Relaxed structures: Sr2CuF6

In Sr2CuF6, one Cu atom in 4 was replaced by Li, Al or Au. All runs used one cell of 36 atoms, in which the atoms and the lattice relaxed.

Sr2CuF6 (Cmce), spin-polarized, relaxed in PBEsol:
{"group": "Cmce", "cell": {"a": 16.291, "b": 5.71, "c": 5.705}, "sites": [["Cu", "4a", 0, 0, 0], ["F", "8e", 0.25, 0.2428, 0.25], ["F", "16g", 0.0812, 0.1663, 0.8332], ["Sr", "8d", 0.1618, 0, 0.5]]}

Sr2CuF6 (Cmce), spin-polarized, relaxed in HSE06:
{"group": "Cmce", "cell": {"a": 16.488, "b": 5.748, "c": 5.743}, "sites": [["Cu", "4a", 0, 0, 0], ["F", "8e", 0.25, 0.2425, 0.25], ["F", "16g", 0.0805, 0.1661, 0.8333], ["Sr", "8d", 0.1619, 0, 0.5]]}

Li substituting for Cu in Sr2CuF6 (Cmce), 1 in 4, spin-polarized, relaxed in PBEsol:
36
Lattice="-0.002 5.7653 5.7616 0.001 -5.6502 5.6464 8.1151 -2.856 -0.0295" pbc="T T T"
Li 0 0 0
F 6.769 -1.854 1.021
F 3.959 -1.369 1.396
F 1.161 -1.826 1.826
Cu 0 -2.825 2.823
Sr 5.459 -2.799 2.769
Sr 2.58 0.054 2.795
Cu -0.001 2.883 2.881
F 1.419 -3.638 3.651
F 6.716 -0.801 3.702
F 1.144 1.861 3.887
F 4.092 -4.3 4.249
F 4.057 -1.412 4.24
F 3.918 1.46 4.267
F 6.841 -3.723 4.695
F 1.315 -0.899 4.813
F 6.71 1.903 4.771
Sr 5.544 -5.711 5.681
Sr 2.689 -2.857 5.707
Cu -0.001 0.058 5.704
Sr 5.425 0.116 5.671
Sr 2.57 2.971 5.697
F 1.404 -4.644 6.607
F 6.799 -1.842 6.566
F 1.273 0.982 6.684
F 4.196 -4.201 7.112
F 4.058 -1.329 7.139
F 4.022 1.559 7.13
F 6.97 -4.602 7.491
F 1.398 -1.939 7.677
F 6.695 0.897 7.728
Sr 5.534 -2.795 8.583
Sr 2.655 0.058 8.61
F 6.953 -0.915 9.552
F 4.155 -1.372 9.983
F 1.345 -0.887 10.358

Al substituting for Cu in Sr2CuF6 (Cmce), 1 in 4, spin-polarized, relaxed in PBEsol:
36
Lattice="-0.0069 5.7241 5.7347 0.1983 -5.687 5.6974 8.0926 -2.9984 0.127" pbc="T T T"
Al 0 0 0
F 1.237 0.615 1.169
F 4.137 -1.441 1.486
F 1.822 -2.463 2.344
Cu 0.099 -2.843 2.849
Sr 5.551 -2.883 2.885
Cu -0.003 2.862 2.867
Sr 2.654 -0.137 3.004
F 6.638 -0.938 3.817
F 1.21 1.757 3.933
F 4.046 -4.344 4.322
F 4.098 -1.542 4.392
F 4.105 1.313 4.36
F 0.954 -4.516 4.469
F 1.218 -1.214 4.764
F 6.694 -3.642 4.887
F 1.162 4.495 5.097
Sr 5.615 -5.67 5.733
Cu 0.096 0.019 5.716
Sr 2.681 -2.945 5.775
Sr 5.603 -0.016 5.784
Sr 2.669 2.709 5.826
F 7.122 -7.456 6.462
F 1.59 0.681 6.673
F 7.066 -1.748 6.795
F 7.33 1.555 7.09
F 4.179 -4.274 7.199
F 4.186 -1.419 7.167
F 4.238 1.383 7.237
F 7.074 -4.719 7.626
F 1.646 -2.024 7.742
Sr 5.63 -2.824 8.556
Sr 2.733 -0.079 8.675
F 6.462 -0.498 9.215
F 4.147 -1.52 10.073
F 7.047 -3.576 10.391

Al substituting for Cu in Sr2CuF6 (Cmce), 1 in 4, spin-polarized, relaxed in r2SCAN:
36
Lattice="-0.0001 5.7453 5.7545 0.2134 -5.7191 5.7284 8.1217 -3.018 0.1456" pbc="T T T"
Al 0 0 0
F 1.239 0.56 1.19
F 4.176 -1.458 1.49
F 1.86 -2.482 2.434
Cu 0.107 -2.86 2.864
Sr 5.595 -2.916 2.898
Cu 0 2.873 2.877
Sr 2.687 -0.153 3.024
F 6.661 -0.926 3.827
F 1.177 1.755 3.956
F 4.103 -4.375 4.351
F 4.148 -1.565 4.419
F 4.11 1.324 4.397
F 1.012 -4.568 4.541
F 6.83 -3.725 4.852
F 1.332 -1.142 4.889
F 1.125 4.482 5.112
Sr 5.672 -5.718 5.745
Cu 0.107 0.013 5.741
Sr 2.714 -2.979 5.802
Sr 5.621 -0.013 5.826
Sr 2.663 2.727 5.884
F 7.21 -7.474 6.516
F 7.003 -1.85 6.74
F 1.505 0.733 6.776
F 7.323 1.576 7.087
F 4.225 -4.316 7.232
F 4.187 -1.427 7.209
F 4.232 1.383 7.277
F 7.158 -4.747 7.672
F 1.674 -2.066 7.802
Sr 5.648 -2.839 8.605
Sr 2.74 -0.076 8.731
F 6.475 -0.509 9.194
F 4.159 -1.534 10.138
F 7.096 -3.552 10.438

Al substituting for Cu in Sr2CuF6 (Cmce), 1 in 4, spin-polarized, relaxed in HSE06:
36
Lattice="-0.009 5.7753 5.7782 0.206 -5.7719 5.7745 8.1718 -3.0401 0.14" pbc="T T T"
Al 0 0 0
F 1.21 0.542 1.229
F 4.231 -1.471 1.5
F 1.841 -2.433 2.402
Cu 0.103 -2.886 2.887
Sr 5.616 -2.941 2.927
Cu -0.005 2.888 2.889
Sr 2.709 -0.158 3.027
F 6.726 -0.956 3.86
F 1.197 1.794 3.946
F 4.124 -4.413 4.374
F 4.167 -1.589 4.439
F 4.137 1.32 4.422
F 1.083 -4.654 4.605
F 6.9 -3.799 4.86
F 1.381 -1.111 4.946
F 1.098 4.473 5.189
Sr 5.692 -5.777 5.774
Sr 2.736 -3.003 5.84
Cu 0.098 0.002 5.776
Sr 5.633 -0.034 5.853
Sr 2.677 2.74 5.918
F 7.271 -7.51 6.504
F 6.988 -1.926 6.747
F 1.469 0.762 6.833
F 7.286 1.617 7.088
F 4.232 -4.356 7.271
F 4.202 -1.448 7.254
F 4.245 1.376 7.319
F 7.172 -4.83 7.746
F 1.643 -2.081 7.832
Sr 5.66 -2.878 8.666
Sr 2.752 -0.096 8.766
F 6.528 -0.604 9.291
F 4.138 -1.566 10.193
F 7.159 -3.578 10.463

Au substituting for Cu in Sr2CuF6 (Cmce), 1 in 4, spin-polarized, relaxed in PBEsol (doubtful):
36
Lattice="0 5.7417 5.7373 -0.0006 -5.7366 5.7321 8.2101 -2.8692 -0.0017" pbc="T T T"
Au 0 0 0
F 6.754 -1.822 1.049
F 4.073 -1.387 1.441
F 1.345 -1.933 1.919
Cu 0 -2.868 2.866
Sr 5.532 -2.873 2.897
Sr 2.67 -0.002 2.898
Cu 0 2.871 2.869
F 1.344 -3.814 3.807
F 6.886 -0.966 3.822
F 1.326 1.921 3.835
F 4.077 -4.335 4.3
F 4.109 -1.473 4.314
F 4.1 1.383 4.307
F 6.801 1.794 4.649
F 6.86 -3.805 4.796
F 1.318 -0.955 4.774
Sr 5.519 -5.709 5.73
Sr 2.653 -2.839 5.732
Cu 0 0.003 5.735
Sr 5.556 -0.025 5.735
Sr 2.691 2.845 5.738
F 6.892 -1.909 6.694
F 1.349 0.941 6.672
F 1.409 -4.658 6.819
F 4.11 -4.247 7.161
F 4.101 -1.391 7.154
F 4.132 1.471 7.167
F 6.883 -4.785 7.633
F 1.323 -1.898 7.646
F 6.865 0.95 7.661
Sr 5.54 -2.862 8.569
Sr 2.678 0.009 8.571
F 6.865 -0.931 9.548
F 4.136 -1.477 10.027
F 1.455 -1.042 10.419

Au substituting for Cu in Sr2CuF6 (Cmce), 1 in 4, spin-polarized, relaxed in r2SCAN (doubtful):
36
Lattice="0.0006 5.7557 5.7526 -0.0009 -5.7468 5.7438 8.2614 -2.8745 -0.0024" pbc="T T T"
Au 0 0 0
F 6.793 -1.829 1.048
F 4.095 -1.39 1.446
F 1.342 -1.935 1.923
Cu 0 -2.873 2.872
Sr 5.566 -2.877 2.904
Sr 2.68 0.003 2.906
Cu 0 2.878 2.876
F 1.342 -3.823 3.814
F 6.943 -0.975 3.83
F 1.326 1.931 3.851
F 4.098 -4.339 4.311
F 4.132 -1.47 4.325
F 4.132 1.391 4.317
F 6.875 1.777 4.638
F 6.909 -3.809 4.81
F 1.308 -0.96 4.779
Sr 5.553 -5.72 5.741
Sr 2.663 -2.842 5.747
Cu 0 0.004 5.748
Sr 5.598 -0.023 5.747
Sr 2.708 2.854 5.753
F 6.953 -1.906 6.715
F 1.352 0.943 6.684
F 1.386 -4.642 6.856
F 4.129 -4.257 7.177
F 4.13 -1.396 7.169
F 4.163 1.473 7.183
F 6.936 -4.797 7.643
F 1.318 -1.89 7.664
F 6.919 0.958 7.68
Sr 5.581 -2.868 8.588
Sr 2.695 0.011 8.59
F 6.919 -0.931 9.571
F 4.166 -1.476 10.048
F 1.468 -1.037 10.446
